Relaxed structures from a DFT study of As on F's site in MgF2 (P42/mnm)

They can include metastable forms and reference structures, such as a clean host or a free molecule. Learned potentials proposed many of the starting structures, and made any amorphous part.

A periodic cell (AsF51Mg26, charge -2), relaxed in r2SCAN:
78
Lattice="9.2388 0 -3.0447 0 4.6194 -9.1341 4.6194 9.2388 0" pbc="T T T"
Mg 7.091 6.909 -10.71
F 8.358 10.154 -10.613
Mg 11.479 11.459 -10.592
F 10.132 12.946 -10.637
F 7.882 5.077 -10.458
F 10.561 8.784 -10.371
Mg 9.239 4.593 -9.175
Mg 4.615 4.68 -9.138
F 10.645 6.025 -9.063
F 5.963 6.113 -9.106
F 3.362 7.803 -9.106
F 7.941 7.813 -9.117
Mg 4.649 9.233 -9.12
Mg 9.269 9.3 -9.08
F 6.044 10.63 -9.141
F 12.561 12.271 -9.062
F 7.862 12.454 -9.122
F 10.513 10.829 -8.989
F 5.594 3.817 -7.618
F 3.667 5.526 -7.605
F 8.279 5.475 -7.645
Mg 6.944 6.934 -7.629
Mg 2.292 7.044 -7.583
F 5.622 8.393 -7.577
F 10.259 8.42 -7.601
F 3.722 10.105 -7.578
F 8.294 10.114 -7.567
F 12.912 10.068 -7.591
Mg 6.931 11.541 -7.623
F 5.476 12.847 -7.624
Mg 11.57 11.575 -7.542
Mg 9.282 4.668 -6.15
F 10.516 6.202 -6.227
F 3.232 3.214 -6.142
F 7.95 3.194 -6.078
Mg 4.617 4.641 -6.109
F 6.019 6.062 -6.088
F 3.381 7.752 -6.054
F 7.902 7.815 -6.111
Mg 4.657 9.243 -6.059
Mg 9.313 9.233 -6.073
F 6.034 10.646 -6.085
F 10.589 10.725 -6.09
F 10.594 4.184 -4.854
F 12.511 9.691 -4.777
F 5.532 3.665 -4.708
Mg 2.366 2.316 -4.597
F 0.975 3.737 -4.61
F 8.37 5.532 -4.614
Mg 11.507 6.779 -4.619
Mg 2.381 6.924 -4.591
Mg 6.984 6.924 -4.575
F 5.607 8.345 -4.561
F 10.159 8.292 -4.552
F 8.342 10.105 -4.59
Mg 7.106 2.284 -4.499
F 3.729 5.45 -4.546
F 1.418 1.403 -3.159
As 9.689 2.009 -3.066
F 3.382 3.131 -3.122
Mg 4.805 4.512 -3.059
F 6.044 6.049 -3.067
F 3.342 7.644 -3.081
Mg 13.623 9 -3.058
F 6.016 1.426 -3.045
F 7.333 3.686 -3.049
Mg 9.276 4.522 -3.044
F 10.531 6.052 -3.031
F 12.415 7.563 -3.044
F 7.87 7.837 -3.042
Mg 4.638 9.206 -3.016
Mg 9.271 9.25 -3.04
Mg 2.33 2.436 -1.575
F 3.766 5.455 -1.564
F 3.686 0.905 -1.543
Mg 6.965 6.919 -1.53
F 5.507 8.233 -1.519
F 5.544 3.66 -1.417

A periodic cell (AsF51Mg26, atomic moments summing to 1.1 μB), relaxed in r2SCAN:
78
Lattice="9.2388 0 -3.0447 0 4.6194 -9.1341 4.6194 9.2388 0" pbc="T T T"
Mg 6.902 6.903 -10.66
F 8.32 10.127 -10.653
F 8.083 5.329 -10.612
F 10.252 8.446 -10.592
Mg 11.426 11.431 -10.589
F 10.11 12.925 -10.634
Mg 9.23 4.614 -9.168
F 10.673 6.057 -9.165
F 7.859 7.804 -9.162
Mg 4.621 4.678 -9.129
As 1.234 5.939 -9.138
F 5.982 6.084 -9.113
F 3.409 7.983 -9.141
Mg 9.207 9.227 -9.111
Mg 4.728 9.346 -9.129
F 6.097 10.671 -9.135
F 12.423 12.404 -9.124
F 7.832 12.529 -9.134
F 10.587 10.619 -9.045
F 5.541 3.739 -7.618
F 8.304 5.507 -7.641
F 3.821 5.646 -7.56
Mg 6.938 6.94 -7.612
Mg 11.541 6.924 -7.608
F 10.133 8.32 -7.605
F 5.578 8.385 -7.581
F 3.705 10.127 -7.57
F 8.307 10.15 -7.609
F 12.989 10.185 -7.566
Mg 6.957 11.593 -7.609
Mg 11.55 11.555 -7.589
F 5.364 12.745 -7.576
Mg 2.585 7.205 -7.514
F 10.586 5.989 -6.165
F 7.861 3.18 -6.06
F 3.23 3.275 -6.112
Mg 4.663 4.643 -6.085
Mg 9.205 4.6 -6.125
F 6.058 6.045 -6.077
F 7.864 7.84 -6.101
Mg 9.239 9.248 -6.094
F 6.087 10.647 -6.09
F 10.585 10.675 -6.105
Mg 4.696 9.31 -6.037
F 3.313 7.935 -5.932
Mg 2.324 2.326 -4.594
Mg 6.911 2.274 -4.574
F 0.902 3.707 -4.6
F 5.597 3.746 -4.585
F 10.256 3.823 -4.64
F 8.324 5.501 -4.576
F 3.759 5.579 -4.587
Mg 11.433 6.803 -4.623
Mg 6.974 6.953 -4.571
F 10.119 8.293 -4.582
F 12.713 9.947 -4.619
F 8.341 10.158 -4.573
F 5.593 8.373 -4.531
F 3.328 3.315 -3.211
F 5.995 1.408 -3.059
Mg 9.227 4.551 -3.05
Mg 4.706 4.698 -3.085
F 6.099 6.03 -3.063
Mg 9.256 9.232 -3.056
F 1.456 1.454 -3.027
F 7.868 3.15 -3.047
F 10.536 5.955 -3.041
F 12.239 7.567 -3.039
F 3.185 7.788 -3.038
F 7.851 7.871 -3.032
Mg 13.489 8.872 -3.048
Mg 4.63 9.233 -3.012
F 3.823 1.017 -1.571
Mg 2.587 2.58 -1.634
F 5.58 3.761 -1.552
F 3.714 5.509 -1.558
F 5.377 8.12 -1.559
Mg 6.967 6.954 -1.531

A periodic cell (AsF51Mg26, charge +2), relaxed in r2SCAN:
78
Lattice="9.2388 0 -3.0447 0 4.6194 -9.1341 4.6194 9.2388 0" pbc="T T T"
Mg 13.674 13.798 -12.121
Mg 6.819 6.943 -10.674
F 9.969 8.282 -10.689
F 8.251 10.12 -10.678
Mg 11.478 11.438 -10.69
F 10.194 12.933 -10.73
F 8.059 5.376 -10.562
F 3.458 7.804 -9.313
Mg 4.694 4.446 -9.206
F 7.816 7.796 -9.175
Mg 4.628 9.415 -9.244
F 12.454 12.257 -9.163
F 7.916 12.351 -9.172
Mg 9.079 4.461 -9.103
F 10.315 6.08 -9.149
Mg 9.125 9.28 -9.106
F 10.571 10.587 -9.146
F 5.979 10.749 -9.142
F 5.786 6.153 -9.026
As 1.549 6.612 -7.84
F 3.731 5.177 -7.654
F 10.133 8.331 -7.652
F 5.649 3.683 -7.647
F 0.93 3.806 -7.598
F 8.222 5.41 -7.608
Mg 7.044 6.929 -7.636
Mg 4.091 7.034 -7.558
F 5.496 8.371 -7.639
F 3.645 10.041 -7.638
F 8.234 10.095 -7.589
Mg 11.535 11.463 -7.589
Mg 6.946 11.594 -7.637
F 12.94 10.146 -7.521
F 5.753 6.182 -6.271
F 3.285 3.124 -6.099
F 7.864 3.153 -6.079
Mg 4.691 4.436 -6.086
Mg 9.239 4.561 -6.099
F 10.593 6.015 -6.149
F 7.842 7.794 -6.114
Mg 9.221 9.228 -6.091
F 10.575 10.65 -6.072
F 5.966 10.753 -6.146
Mg 4.629 9.424 -6.005
F 3.452 7.866 -5.929
F 3.66 5.491 -4.696
F 8.216 5.495 -4.658
Mg 2.308 2.294 -4.612
Mg 6.917 2.281 -4.563
F 0.917 3.712 -4.593
F 5.635 3.782 -4.557
Mg 11.481 6.908 -4.602
Mg 2.337 6.973 -4.556
Mg 6.892 6.986 -4.591
F 10.139 8.327 -4.586
F 5.619 8.469 -4.556
F 8.261 10.092 -4.581
F 10.182 3.673 -4.512
F 12.917 10.123 -4.513
F 3.303 3.245 -3.184
Mg 4.623 4.695 -3.117
Mg 9.086 4.666 -3.119
F 10.555 5.964 -3.084
F 5.941 6.136 -3.085
F 7.858 7.804 -3.061
Mg 9.207 9.223 -3.079
F 5.92 1.433 -3.048
F 1.409 1.466 -3.026
F 7.83 3.162 -3.035
F 12.444 7.699 -3.05
F 3.25 7.824 -3.023
Mg 4.648 9.251 -2.986
Mg 2.468 2.421 -1.696
F 5.572 3.838 -1.574
F 3.637 5.521 -1.61
Mg 6.907 6.973 -1.552
F 3.649 0.852 -1.483
F 5.578 8.451 -1.418

A periodic cell (AsF51Mg26, charge +4), relaxed in r2SCAN:
78
Lattice="9.2388 0 -3.0447 0 4.6194 -9.1341 4.6194 9.2388 0" pbc="T T T"
F 8.355 5.698 -10.807
F 10.064 8.017 -10.838
F 10.069 12.927 -10.656
Mg 6.664 6.938 -10.568
F 8.425 10.102 -10.647
Mg 11.443 11.583 -10.62
F 7.739 7.869 -9.216
F 10.718 10.502 -9.174
F 12.438 12.513 -9.19
Mg 4.655 4.573 -9.099
Mg 9.331 4.559 -9.145
F 6.001 5.989 -9.079
F 3.161 7.824 -9.115
Mg 4.665 9.142 -9.105
Mg 9.225 9.187 -9.079
F 6.11 10.643 -9.146
Mg 4.701 11.949 -9.137
F 7.856 12.473 -9.136
F 3.896 10.43 -7.785
F 8.375 5.569 -7.727
F 5.531 12.88 -7.673
F 5.524 3.648 -7.59
F 3.729 5.535 -7.637
Mg 6.95 6.933 -7.598
Mg 11.53 6.967 -7.557
F 10.064 8.23 -7.606
F 5.444 8.291 -7.574
F 8.372 10.149 -7.626
Mg 11.588 11.528 -7.645
F 13.084 10.25 -7.545
Mg 7.131 11.599 -7.54
Mg 2.61 7.038 -7.405
Mg 9.139 4.644 -6.192
F 1.471 6.021 -6.167
F 10.652 10.547 -6.177
Mg 4.66 4.664 -6.085
F 6.086 5.99 -6.104
F 7.813 7.857 -6.104
Mg 9.188 9.228 -6.092
F 6.112 10.678 -6.12
F 7.786 3.215 -6.029
F 3.243 3.317 -6.035
F 10.682 5.912 -6.047
F 12.432 7.918 -6.024
F 3.196 8.073 -5.973
Mg 4.716 9.341 -6.03
Mg 6.631 2.319 -4.705
Mg 2.318 2.351 -4.574
F 8.377 5.493 -4.587
F 3.772 5.707 -4.613
Mg 6.945 6.94 -4.596
Mg 11.422 6.995 -4.597
F 5.574 8.338 -4.559
F 10.071 8.342 -4.583
F 0.861 3.663 -4.547
F 5.516 3.815 -4.501
F 8.381 10.255 -4.544
F 8.359 1.084 -4.406
F 10.058 3.376 -4.337
F 6.025 1.449 -3.053
F 3.187 3.467 -3.121
Mg 4.604 4.839 -3.072
Mg 9.282 4.796 -3.068
F 10.742 5.957 -3.05
F 7.886 7.852 -3.091
Mg 4.714 9.195 -3.052
Mg 9.233 9.256 -3.057
As 9.378 1.747 -3.044
F 8.03 3.019 -3.03
F 6.132 6.029 -3.007
F 12.217 7.979 -3.038
F 1.492 1.408 -2.933
Mg 2.603 2.432 -1.686
F 5.387 3.73 -1.577
Mg 7.123 6.955 -1.574
F 3.772 0.958 -1.483
F 5.53 8.252 -1.475
F 3.877 5.823 -1.345

A periodic cell (AsF51Mg26, charge -1, atomic moments summing to 0.5 μB), relaxed in r2SCAN:
78
Lattice="9.2388 0 -3.0447 0 4.6194 -9.1341 4.6194 9.2388 0" pbc="T T T"
Mg 6.931 6.92 -10.664
F 8.349 10.134 -10.63
Mg 11.464 11.447 -10.597
F 10.146 12.941 -10.64
F 7.976 5.233 -10.493
F 10.455 8.637 -10.394
Mg 9.229 4.597 -9.161
F 7.912 7.802 -9.153
Mg 4.626 4.647 -9.131
F 5.943 6.108 -9.1
F 10.637 6.058 -9.14
F 3.428 7.848 -9.106
Mg 4.673 9.294 -9.119
Mg 9.239 9.286 -9.077
F 6.044 10.665 -9.14
F 12.51 12.33 -9.091
F 7.862 12.461 -9.126
F 10.539 10.762 -9.011
F 5.59 3.787 -7.609
F 3.711 5.537 -7.6
F 8.278 5.483 -7.641
Mg 6.942 6.939 -7.622
Mg 2.452 7.073 -7.567
F 5.626 8.408 -7.585
F 10.213 8.395 -7.595
F 3.704 10.106 -7.572
F 8.279 10.12 -7.575
F 12.939 10.104 -7.596
Mg 6.936 11.564 -7.612
Mg 11.57 11.564 -7.559
F 5.457 12.852 -7.611
F 10.533 6.143 -6.208
F 3.232 3.226 -6.121
F 7.93 3.172 -6.051
Mg 4.625 4.639 -6.102
Mg 9.255 4.652 -6.147
F 6.018 6.061 -6.086
F 7.896 7.808 -6.104
Mg 9.273 9.236 -6.076
Mg 4.678 9.26 -6.058
F 6.034 10.662 -6.08
F 10.565 10.716 -6.098
F 3.384 7.793 -6.018
F 10.508 4.043 -4.843
F 5.535 3.708 -4.663
F 12.594 9.819 -4.749
Mg 2.338 2.315 -4.582
F 0.952 3.736 -4.61
F 3.71 5.491 -4.567
F 8.358 5.5 -4.592
Mg 11.478 6.803 -4.618
Mg 2.338 6.935 -4.59
Mg 6.983 6.919 -4.574
F 10.156 8.303 -4.563
F 5.616 8.36 -4.553
F 8.322 10.108 -4.575
Mg 6.961 2.291 -4.539
F 3.389 3.17 -3.152
F 1.416 1.437 -3.065
As 9.833 1.928 -3.08
Mg 4.733 4.6 -3.072
F 6.055 6.034 -3.064
F 3.288 7.698 -3.071
Mg 13.626 8.945 -3.061
F 5.992 1.408 -3.046
F 7.44 3.53 -3.03
Mg 9.265 4.49 -3.044
F 10.546 5.992 -3.036
F 12.364 7.589 -3.04
F 7.875 7.825 -3.04
Mg 4.632 9.204 -3.035
Mg 9.26 9.225 -3.046
Mg 2.498 2.474 -1.58
F 3.719 5.478 -1.558
F 3.735 0.916 -1.542
F 5.523 3.718 -1.466
Mg 6.971 6.923 -1.532
F 5.487 8.225 -1.538

A periodic cell (AsF51Mg26, charge +1, atomic moments summing to 0.6 μB), relaxed in r2SCAN:
78
Lattice="9.2388 0 -3.0447 0 4.6194 -9.1341 4.6194 9.2388 0" pbc="T T T"
F 9.934 8.218 -10.782
Mg 6.851 6.938 -10.665
F 8.302 10.149 -10.663
Mg 11.493 11.446 -10.671
F 10.164 12.908 -10.711
F 7.99 5.318 -10.545
F 3.517 7.983 -9.441
Mg 4.706 9.465 -9.262
Mg 4.719 4.505 -9.177
F 10.62 10.544 -9.153
F 12.466 12.289 -9.154
Mg 9.147 4.529 -9.095
F 5.866 6.121 -9.098
F 7.806 7.803 -9.136
Mg 9.173 9.219 -9.122
F 6.074 10.734 -9.12
F 7.893 12.451 -9.146
F 10.43 5.953 -8.876
As 1.362 6.473 -8.291
Mg 3.708 7.195 -7.704
F 5.619 3.649 -7.634
F 0.878 3.713 -7.616
F 3.87 5.332 -7.61
F 8.184 5.397 -7.591
Mg 6.972 6.895 -7.613
Mg 11.525 6.913 -7.626
F 5.397 8.258 -7.616
F 10.129 8.34 -7.623
F 3.7 10.063 -7.642
F 8.297 10.141 -7.617
Mg 11.553 11.473 -7.596
Mg 6.979 11.615 -7.608
F 12.965 10.155 -7.537
F 3.266 3.194 -6.077
F 7.838 3.159 -6.062
Mg 4.708 4.513 -6.065
Mg 9.213 4.575 -6.115
F 10.593 5.992 -6.099
F 5.941 6.081 -6.121
F 7.816 7.844 -6.127
Mg 9.222 9.233 -6.098
F 10.59 10.635 -6.083
F 6.031 10.678 -6.138
F 3.329 7.895 -5.983
Mg 4.645 9.372 -6.003
Mg 2.309 2.303 -4.585
Mg 6.9 2.273 -4.568
F 0.86 3.622 -4.554
F 10.146 3.721 -4.567
F 3.729 5.532 -4.633
F 8.254 5.531 -4.64
Mg 11.478 6.904 -4.611
Mg 6.907 6.974 -4.591
F 10.123 8.323 -4.575
F 8.291 10.125 -4.578
F 5.596 3.734 -4.545
F 5.58 8.414 -4.547
F 12.852 10.075 -4.544
F 7.815 3.174 -3.059
F 3.276 3.259 -3.14
Mg 4.644 4.688 -3.099
Mg 9.1 4.668 -3.124
F 10.583 5.95 -3.071
F 6.008 6.111 -3.06
F 12.405 7.688 -3.052
F 3.205 7.832 -3.054
F 7.847 7.842 -3.059
Mg 9.211 9.241 -3.063
F 1.42 1.419 -3.013
F 5.933 1.428 -3.043
Mg 4.626 9.229 -2.99
Mg 13.607 9.153 -2.988
Mg 2.412 2.424 -1.637
F 5.647 3.869 -1.583
F 3.727 5.618 -1.617
F 3.679 0.885 -1.483
Mg 6.942 6.993 -1.536
F 5.531 8.4 -1.425

A periodic cell (AsF51Mg26, charge +3, atomic moments summing to 0.6 μB), relaxed in r2SCAN:
78
Lattice="9.2388 0 -3.0447 0 4.6194 -9.1341 4.6194 9.2388 0" pbc="T T T"
Mg 6.817 6.951 -10.676
F 10.061 8.266 -10.652
F 8.254 10.1 -10.665
Mg 11.43 11.42 -10.676
F 10.19 12.953 -10.717
F 8.177 5.432 -10.618
Mg 4.659 4.442 -9.2
F 10.386 6.107 -9.166
F 3.376 7.743 -9.161
F 7.859 7.781 -9.2
Mg 4.594 9.434 -9.223
F 7.903 12.348 -9.161
F 12.431 12.277 -9.181
Mg 9.095 4.431 -9.11
Mg 9.115 9.304 -9.077
F 10.544 10.605 -9.126
F 5.94 10.777 -9.145
F 5.778 6.174 -8.977
As 1.492 6.605 -7.817
F 0.964 3.897 -7.653
F 10.148 8.334 -7.655
F 5.603 3.713 -7.637
F 3.625 5.254 -7.645
F 8.261 5.409 -7.638
Mg 4.371 6.974 -7.604
Mg 7.149 6.953 -7.623
F 5.572 8.439 -7.649
F 3.612 10.038 -7.63
F 8.214 10.083 -7.566
Mg 11.52 11.487 -7.588
Mg 6.931 11.581 -7.635
F 12.888 10.109 -7.546
F 5.778 6.187 -6.31
F 10.596 6.011 -6.173
F 5.915 10.78 -6.151
F 3.257 3.141 -6.112
F 7.875 3.148 -6.09
Mg 4.666 4.438 -6.066
Mg 9.252 4.55 -6.105
F 3.399 7.78 -6.114
F 7.869 7.8 -6.08
Mg 9.239 9.238 -6.075
F 10.575 10.668 -6.066
Mg 4.595 9.413 -6.027
F 3.691 5.522 -4.686
F 8.212 5.492 -4.679
Mg 2.304 2.285 -4.621
Mg 6.925 2.288 -4.562
F 0.928 3.711 -4.604
F 5.641 3.788 -4.551
Mg 11.442 6.873 -4.61
Mg 6.894 6.992 -4.577
F 10.149 8.331 -4.574
F 5.56 8.431 -4.589
F 8.263 10.098 -4.578
F 8.322 0.897 -4.497
F 10.185 3.652 -4.481
Mg 2.384 7.004 -4.534
F 3.307 3.253 -3.206
Mg 4.628 4.693 -3.106
Mg 9.058 4.683 -3.132
F 10.519 5.952 -3.075
F 5.955 6.12 -3.07
Mg 9.207 9.231 -3.077
F 5.942 1.427 -3.039
F 1.415 1.467 -3.027
F 7.854 3.16 -3.015
F 12.401 7.623 -3.046
F 3.261 7.826 -2.994
F 7.851 7.814 -3.049
Mg 13.601 9.046 -3.048
Mg 4.649 9.27 -3.003
Mg 2.495 2.447 -1.711
F 3.592 5.473 -1.602
F 3.656 0.878 -1.466
F 5.513 3.797 -1.527
Mg 6.907 6.968 -1.547
F 5.578 8.454 -1.432

A periodic cell (AsF51Mg26, charge +4), relaxed in r2SCAN:
78
Lattice="9.2388 0 -3.0447 0 4.6194 -9.1341 4.6194 9.2388 0" pbc="T T T"
As 10.299 6.329 -10.901
Mg 6.734 7.074 -10.603
F 10.064 8.073 -10.553
F 8.293 10.007 -10.59
Mg 11.359 11.41 -10.603
F 10.158 12.945 -10.626
F 8.584 5.787 -10.519
F 10.609 5.993 -9.177
Mg 4.513 9.451 -9.152
F 12.389 12.322 -9.151
Mg 4.612 4.469 -9.135
F 3.318 7.748 -9.057
F 7.84 7.792 -9.13
F 5.727 11.035 -9.142
F 7.891 12.311 -9.126
Mg 9.185 4.287 -8.987
F 5.786 6.189 -8.952
Mg 9.165 9.245 -8.998
F 10.541 10.581 -9.047
F 0.945 3.963 -7.679
F 5.575 3.719 -7.584
F 3.54 5.31 -7.63
F 8.319 5.372 -7.637
Mg 7.162 6.899 -7.579
Mg 4.344 6.994 -7.567
F 10.178 8.289 -7.603
F 5.556 8.481 -7.635
F 3.593 10.097 -7.565
Mg 6.986 11.546 -7.583
F 8.221 10.053 -7.527
F 12.897 10.13 -7.529
Mg 11.504 11.495 -7.527
F 5.777 6.19 -6.297
F 10.617 6.008 -6.16
F 3.257 3.16 -6.078
F 3.39 7.798 -6.092
F 7.889 7.784 -6.065
F 5.901 10.842 -6.121
F 7.923 3.087 -6.021
Mg 4.678 4.452 -6.006
Mg 9.281 4.53 -6.046
Mg 9.263 9.211 -6.025
Mg 4.602 9.421 -6.009
F 10.636 10.612 -6.001
F 8.213 5.473 -4.678
Mg 2.373 2.275 -4.553
F 3.741 5.538 -4.623
Mg 11.371 6.844 -4.568
Mg 6.912 7.001 -4.563
F 5.586 8.45 -4.587
Mg 7.001 2.185 -4.485
F 1.003 3.688 -4.502
F 5.662 3.719 -4.502
Mg 2.476 7.042 -4.465
F 10.168 8.341 -4.528
F 8.303 10.09 -4.532
F 10.175 3.64 -4.418
F 8.541 0.758 -4.275
F 3.354 3.243 -3.116
Mg 4.646 4.7 -3.068
Mg 9.042 4.681 -3.126
F 6.039 6.061 -3.061
F 7.989 7.719 -3.073
F 1.436 1.508 -2.987
F 10.497 5.911 -3.01
F 12.278 7.623 -2.975
Mg 9.239 9.23 -3.016
Mg 4.693 9.331 -3.02
F 6.024 1.393 -2.92
F 7.89 3.128 -2.947
F 3.312 7.854 -2.885
F 5.833 8.396 -1.706
Mg 2.503 2.451 -1.622
F 3.584 5.518 -1.562
Mg 7.056 6.888 -1.586
F 3.656 0.876 -1.432
F 5.509 3.905 -1.439
Mg 4.654 8.382 -0.276

A periodic cell (AsF51Mg26, charge +4), relaxed in r2SCAN:
78
Lattice="9.2388 0 -3.0447 0 4.6194 -9.1341 4.6194 9.2388 0" pbc="T T T"
As 9.863 6.549 -11.11
F 10.208 13.016 -10.651
Mg 6.665 7.025 -10.569
F 10.103 8.273 -10.611
F 8.255 10.019 -10.638
Mg 11.413 11.474 -10.628
F 8.332 5.664 -10.516
F 10.415 6.149 -9.41
F 7.869 7.787 -9.179
Mg 4.529 9.461 -9.191
F 5.739 11.053 -9.191
F 7.909 12.316 -9.168
F 12.452 12.347 -9.168
Mg 4.624 4.475 -9.143
F 3.337 7.768 -9.098
F 10.544 10.642 -9.095
Mg 9.228 4.369 -9.043
F 5.784 6.202 -8.963
Mg 9.161 9.305 -9.028
F 0.951 3.939 -7.697
F 5.545 8.472 -7.666
F 5.632 3.739 -7.608
F 3.607 5.276 -7.626
F 8.319 5.393 -7.648
Mg 7.156 6.924 -7.599
Mg 4.279 7.007 -7.566
F 10.17 8.335 -7.639
F 3.614 10.123 -7.604
F 8.194 10.079 -7.563
F 12.917 10.155 -7.558
Mg 11.543 11.523 -7.571
Mg 6.98 11.605 -7.601
F 5.791 6.218 -6.293
F 10.613 6.047 -6.187
F 3.311 3.147 -6.088
Mg 9.291 4.554 -6.081
F 3.396 7.844 -6.088
F 7.906 7.795 -6.089
Mg 9.251 9.244 -6.063
F 10.633 10.64 -6.059
F 5.921 10.857 -6.141
F 7.962 3.082 -6.024
Mg 4.708 4.466 -6.037
Mg 4.62 9.447 -6.039
F 3.715 5.54 -4.669
F 8.2 5.463 -4.692
Mg 7.002 2.163 -4.55
Mg 2.377 2.299 -4.58
Mg 11.408 6.901 -4.618
Mg 6.909 7.017 -4.599
F 10.199 8.399 -4.569
F 5.617 8.491 -4.615
F 1.037 3.748 -4.545
F 5.728 3.752 -4.51
Mg 2.446 7.062 -4.528
F 8.299 10.101 -4.55
F 10.198 3.688 -4.425
F 8.542 0.765 -4.299
F 3.373 3.252 -3.138
Mg 4.642 4.728 -3.108
Mg 9.098 4.785 -3.145
F 6.02 6.099 -3.099
F 8.019 7.715 -3.106
Mg 4.704 9.345 -3.057
F 1.43 1.55 -3.003
F 6.025 1.463 -2.981
F 10.521 6.013 -3.045
F 12.313 7.665 -3.023
F 3.319 7.871 -2.952
Mg 9.251 9.246 -3.049
F 8.172 2.984 -2.836
F 5.853 8.431 -1.747
Mg 2.518 2.465 -1.64
F 3.591 5.535 -1.597
Mg 7.05 6.909 -1.625
F 3.684 0.893 -1.464
F 5.544 3.929 -1.49
Mg 4.718 8.382 -0.283

A periodic cell (AsF51Mg26, charge +1, atomic moments summing to 0.6 μB), relaxed in r2SCAN:
78
Lattice="9.2388 0 -3.0447 0 4.6194 -9.1341 4.6194 9.2388 0" pbc="T T T"
F 10.18 8.202 -10.695
F 8.351 10.04 -10.658
F 10.252 12.976 -10.695
Mg 11.54 11.43 -10.626
Mg 6.883 7.08 -10.543
F 8.106 5.562 -10.393
As 1.057 5.328 -9.293
F 10.68 6.041 -9.168
F 6.052 10.663 -9.151
F 12.451 12.419 -9.156
Mg 4.681 4.643 -9.137
Mg 9.27 4.585 -9.109
F 5.954 6.127 -9.095
F 3.267 7.84 -9.134
F 7.845 7.878 -9.067
Mg 9.286 9.179 -9.118
Mg 4.657 9.276 -9.112
F 10.632 10.589 -9.132
F 7.93 12.443 -9.139
F 5.588 3.747 -7.635
F 8.346 5.528 -7.603
F 3.792 5.554 -7.589
Mg 6.956 6.925 -7.565
F 5.556 8.335 -7.598
F 10.197 8.325 -7.577
F 3.719 10.09 -7.584
F 8.35 10.11 -7.635
F 12.966 10.159 -7.63
Mg 6.991 11.519 -7.59
Mg 11.555 11.544 -7.641
Mg 2.519 7.008 -7.52
F 5.585 12.788 -7.376
F 3.324 3.187 -6.087
F 7.842 3.242 -6.132
Mg 4.658 4.62 -6.095
Mg 9.244 4.606 -6.103
F 6.046 6.026 -6.058
F 10.626 6.002 -6.106
Mg 4.696 9.254 -6.064
Mg 9.25 9.255 -6.092
F 6.124 10.567 -6.064
F 10.527 10.751 -6.139
F 7.891 7.823 -6.044
F 3.287 7.88 -6.001
F 12.618 10.085 -4.849
Mg 6.861 2.43 -4.676
Mg 2.35 2.323 -4.601
F 10.196 3.7 -4.582
F 3.721 5.549 -4.597
Mg 11.502 6.819 -4.584
F 0.944 3.705 -4.543
F 5.561 3.799 -4.524
F 8.314 5.459 -4.546
Mg 2.33 6.923 -4.548
Mg 6.956 6.912 -4.546
F 5.587 8.337 -4.533
F 10.236 8.356 -4.549
F 8.381 10.147 -4.535
F 1.435 1.436 -3.072
F 7.865 3.102 -3.055
F 3.298 3.264 -3.128
Mg 9.252 4.544 -3.055
Mg 4.613 4.721 -3.055
F 12.403 7.659 -3.051
Mg 9.22 9.196 -3.057
Mg 4.626 9.258 -3.088
Mg 7.856 0.261 -3.017
F 6.167 1.302 -3.035
F 10.599 5.954 -3.027
F 6.012 6.095 -2.987
F 3.307 7.749 -2.997
F 7.926 7.765 -3.03
F 3.821 0.952 -1.573
Mg 2.469 2.418 -1.623
F 5.523 3.777 -1.551
F 3.675 5.479 -1.501
Mg 7.041 6.876 -1.496
F 5.825 8.551 -1.522

A periodic cell (AsF51Mg26, atomic moments summing to 1.1 μB), relaxed in r2SCAN:
78
Lattice="9.2388 0 -3.0447 0 4.6194 -9.1341 4.6194 9.2388 0" pbc="T T T"
F 8.344 10.092 -10.657
Mg 6.869 7.027 -10.555
F 10.194 8.334 -10.63
Mg 11.521 11.457 -10.612
F 10.19 12.943 -10.647
F 8.071 5.511 -10.374
As 1.219 5.524 -9.158
Mg 9.267 4.594 -9.1
Mg 4.627 4.658 -9.125
F 10.664 6.049 -9.111
F 5.949 6.113 -9.073
F 3.284 7.913 -9.131
F 7.828 7.878 -9.087
Mg 9.247 9.224 -9.113
Mg 4.666 9.291 -9.111
F 6.08 10.615 -9.133
F 10.63 10.606 -9.105
F 7.898 12.442 -9.149
F 12.438 12.423 -9.124
F 5.556 3.733 -7.629
F 8.346 5.534 -7.592
Mg 6.948 6.927 -7.568
F 5.554 8.339 -7.592
F 10.158 8.329 -7.591
F 3.726 10.129 -7.582
F 8.341 10.136 -7.613
F 12.986 10.165 -7.617
Mg 6.963 11.54 -7.601
Mg 11.558 11.545 -7.622
F 3.823 5.602 -7.543
Mg 2.471 7.044 -7.532
F 5.527 12.75 -7.338
F 3.297 3.206 -6.087
F 7.825 3.263 -6.117
Mg 4.658 4.623 -6.085
Mg 9.252 4.606 -6.096
F 6.077 5.996 -6.057
F 10.64 5.986 -6.108
F 7.881 7.833 -6.059
Mg 4.684 9.262 -6.066
Mg 9.246 9.253 -6.092
F 6.136 10.553 -6.056
F 10.552 10.722 -6.13
F 3.266 7.9 -6.009
F 12.698 10.126 -4.852
Mg 6.881 2.402 -4.656
Mg 2.349 2.312 -4.593
F 10.198 3.71 -4.583
F 8.358 5.486 -4.559
F 3.739 5.565 -4.585
Mg 11.518 6.842 -4.597
Mg 2.315 6.935 -4.556
Mg 6.972 6.912 -4.55
F 5.575 8.303 -4.588
F 10.195 8.322 -4.578
F 0.932 3.69 -4.533
F 5.525 3.728 -4.538
F 8.413 10.165 -4.529
F 6.255 1.237 -3.056
F 1.47 1.407 -3.073
F 3.272 3.289 -3.125
Mg 4.628 4.7 -3.06
F 6.12 5.93 -3.074
Mg 4.664 9.208 -3.075
Mg 9.267 9.181 -3.055
Mg 8.105 0.266 -3.043
F 7.844 3.14 -3.038
Mg 9.254 4.562 -3.041
F 10.615 5.964 -3.038
F 12.348 7.703 -3.038
F 3.203 7.8 -3.046
F 7.921 7.791 -3.046
F 5.534 8.119 -1.792
F 3.911 1.017 -1.61
Mg 2.483 2.419 -1.604
F 5.504 3.733 -1.549
F 3.717 5.521 -1.519
Mg 6.962 6.895 -1.531
